Relaxed structures: KCrS2

Films of KCrS2 with (11-20) faces were cut to different thicknesses. Each has the bulk's composition, and bare surfaces. The in-plane lattice was held at the bulk's, and all atoms relaxed.

The (11-20) surface of KCrS2 (R-3m), 3.6 Å film, spin-polarized, relaxed in PBEsol (Quantum ESPRESSO):
8
Lattice="7.2544 -0.0007 0 -1.7936 5.9858 0 0 0 14.8044" pbc="T T F"
K 3.627 0 6.11
S 0.831 1.836 6.423
S 4.63 4.149 6.423
Cr -0.897 2.993 7.35
Cr 0 0 7.454
S 5.527 1.156 8.381
S -0.066 4.829 8.381
K 2.73 2.993 8.694

The (11-20) surface of KCrS2 (R-3m), 5.4 Å film, spin-polarized, relaxed in PBEsol (Quantum ESPRESSO):
12
Lattice="7.2544 -0.0007 0 -1.7936 5.9858 0 0 0 16.6088" pbc="T T F"
K 3.627 0 5.959
S 0.659 1.555 6.483
S 4.802 4.43 6.483
Cr -0.897 2.993 7.124
Cr 0 0 8.304
S 5.301 1.371 8.304
K 2.73 2.993 8.304
S 0.16 4.614 8.304
Cr -0.897 2.993 9.484
S 0.659 1.555 10.125
S 4.802 4.43 10.125
K 3.627 0 10.65

The (11-20) surface of KCrS2 (R-3m), 7.2 Å film, spin-polarized, relaxed in PBEsol (Quantum ESPRESSO):
16
Lattice="7.2544 -0.0007 0 -1.7936 5.9858 0 0 0 18.4133" pbc="T T F"
K 3.627 0 6.027
S 0.701 1.476 6.45
S 4.759 4.509 6.45
Cr -0.897 2.993 6.942
K 2.73 2.993 8.116
Cr 0 0 8.208
S 5.424 1.527 8.365
S 0.037 4.458 8.365
S 0.933 1.465 10.049
S 4.527 4.52 10.049
Cr -0.897 2.993 10.205
K 3.627 0 10.297
Cr 0 0 11.471
S 5.656 1.516 11.963
S -0.195 4.469 11.963
K 2.73 2.993 12.387
